Relaxed structures: Pb2MgSSe2

In Pb2MgSSe2, every Mg atom was replaced by Be or Zn. Each began in the structure of Pb2MgSSe2, and the atoms and the lattice relaxed within its symmetry.

Pb2MgSSe2 (Imm2), relaxed in PBEsol (our DFT code):
{"group": "Imm2", "cell": {"a": 4.069, "b": 5.895, "c": 12.441}, "sites": [["Mg", "2a", 0, 0, 0.675], ["Pb", "2a", 0, 0, 0.3355], ["Pb", "2a", 0, 0, 0.9919], ["S", "2b", 0, 0.5, 0.31], ["Se", "2b", 0, 0.5, 0.0231], ["Se", "2b", 0, 0.5, 0.6645]]}

Pb2MgSSe2 (Imm2), relaxed in HSEsol+SOC (our DFT code):
{"group": "Imm2", "cell": {"a": 4.05, "b": 5.876, "c": 12.441}, "sites": [["Mg", "2a", 0, 0, 0.6755], ["Pb", "2a", 0, 0, 0.3349], ["Pb", "2a", 0, 0, 0.9937], ["S", "2b", 0, 0.5, 0.309], ["Se", "2b", 0, 0.5, 0.0225], ["Se", "2b", 0, 0.5, 0.6644]]}

Pb2MgSSe2 (Imm2), relaxed in WC (SIESTA):
{"group": "Imm2", "cell": {"a": 4.108, "b": 5.93, "c": 12.521}, "sites": [["Mg", "2a", 0, 0, 0.675], ["Pb", "2a", 0, 0, 0.3359], ["Pb", "2a", 0, 0, 0.9911], ["S", "2b", 0, 0.5, 0.3109], ["Se", "2b", 0, 0.5, 0.0226], ["Se", "2b", 0, 0.5, 0.6645]]}

Pb2BeSSe2 (Imm2), unstable to distortion according to a learned potential, relaxed in LDA (GPAW):
{"group": "Imm2", "cell": {"a": 3.702, "b": 5.734, "c": 12.368}, "sites": [["Be", "2a", 0, 0, 0.6767], ["Pb", "2a", 0, 0, 0.3389], ["Pb", "2a", 0, 0, 0.9893], ["S", "2b", 0, 0.5, 0.287], ["Se", "2b", 0, 0.5, 0.0437], ["Se", "2b", 0, 0.5, 0.6644]]}

Pb2BeSSe2 (Imm2), unstable to distortion according to a learned potential, relaxed in TM (VASP):
{"group": "Imm2", "cell": {"a": 3.713, "b": 5.822, "c": 12.638}, "sites": [["Be", "2a", 0, 0, 0.6776], ["Pb", "2a", 0, 0, 0.3395], ["Pb", "2a", 0, 0, 0.9906], ["S", "2b", 0, 0.5, 0.2846], ["Se", "2b", 0, 0.5, 0.0435], ["Se", "2b", 0, 0.5, 0.6643]]}

Pb2BeSSe2 (Imm2), unstable to distortion according to a learned potential, relaxed in HSEsol+SOC (our DFT code):
{"group": "Imm2", "cell": {"a": 3.709, "b": 5.813, "c": 12.643}, "sites": [["Be", "2a", 0, 0, 0.685], ["Pb", "2a", 0, 0, 0.342], ["Pb", "2a", 0, 0, 0.9988], ["S", "2b", 0, 0.5, 0.2791], ["Se", "2b", 0, 0.5, 0.0324], ["Se", "2b", 0, 0.5, 0.6627]]}

Pb2ZnSSe2 (Imm2), unstable to distortion according to a learned potential, relaxed in PBEsol (our DFT code):
{"group": "Imm2", "cell": {"a": 3.968, "b": 5.891, "c": 12.32}, "sites": [["Pb", "2a", 0, 0, 0.3365], ["Pb", "2a", 0, 0, 0.9905], ["S", "2b", 0, 0.5, 0.3028], ["Se", "2b", 0, 0.5, 0.0306], ["Se", "2b", 0, 0.5, 0.6642], ["Zn", "2a", 0, 0, 0.6754]]}

Pb2ZnSSe2 (Imm2), unstable to distortion according to a learned potential, relaxed in LDA (GPAW):
{"group": "Imm2", "cell": {"a": 3.924, "b": 5.819, "c": 12.176}, "sites": [["Pb", "2a", 0, 0, 0.3369], ["Pb", "2a", 0, 0, 0.9902], ["S", "2b", 0, 0.5, 0.3023], ["Se", "2b", 0, 0.5, 0.031], ["Se", "2b", 0, 0.5, 0.6642], ["Zn", "2a", 0, 0, 0.6754]]}

Pb2ZnSSe2 (Imm2), unstable to distortion according to a learned potential, relaxed in TM (VASP):
{"group": "Imm2", "cell": {"a": 3.96, "b": 5.908, "c": 12.444}, "sites": [["Pb", "2a", 0, 0, 0.3366], ["Pb", "2a", 0, 0, 0.9901], ["S", "2b", 0, 0.5, 0.3017], ["Se", "2b", 0, 0.5, 0.0318], ["Se", "2b", 0, 0.5, 0.6641], ["Zn", "2a", 0, 0, 0.6757]]}

Pb2ZnSSe2 (Imm2), unstable to distortion according to a learned potential, relaxed in HSEsol+SOC (our DFT code):
{"group": "Imm2", "cell": {"a": 3.919, "b": 5.885, "c": 12.434}, "sites": [["Pb", "2a", 0, 0, 0.3365], ["Pb", "2a", 0, 0, 0.9942], ["S", "2b", 0, 0.5, 0.3], ["Se", "2b", 0, 0.5, 0.0285], ["Se", "2b", 0, 0.5, 0.6637], ["Zn", "2a", 0, 0, 0.6771]]}

Pb2ZnSSe2 (Imm2), unstable to distortion according to a learned potential, relaxed in WC (SIESTA):
{"group": "Imm2", "cell": {"a": 4.017, "b": 5.908, "c": 12.4}, "sites": [["Pb", "2a", 0, 0, 0.3368], ["Pb", "2a", 0, 0, 0.9895], ["S", "2b", 0, 0.5, 0.3045], ["Se", "2b", 0, 0.5, 0.0296], ["Se", "2b", 0, 0.5, 0.6643], ["Zn", "2a", 0, 0, 0.6753]]}
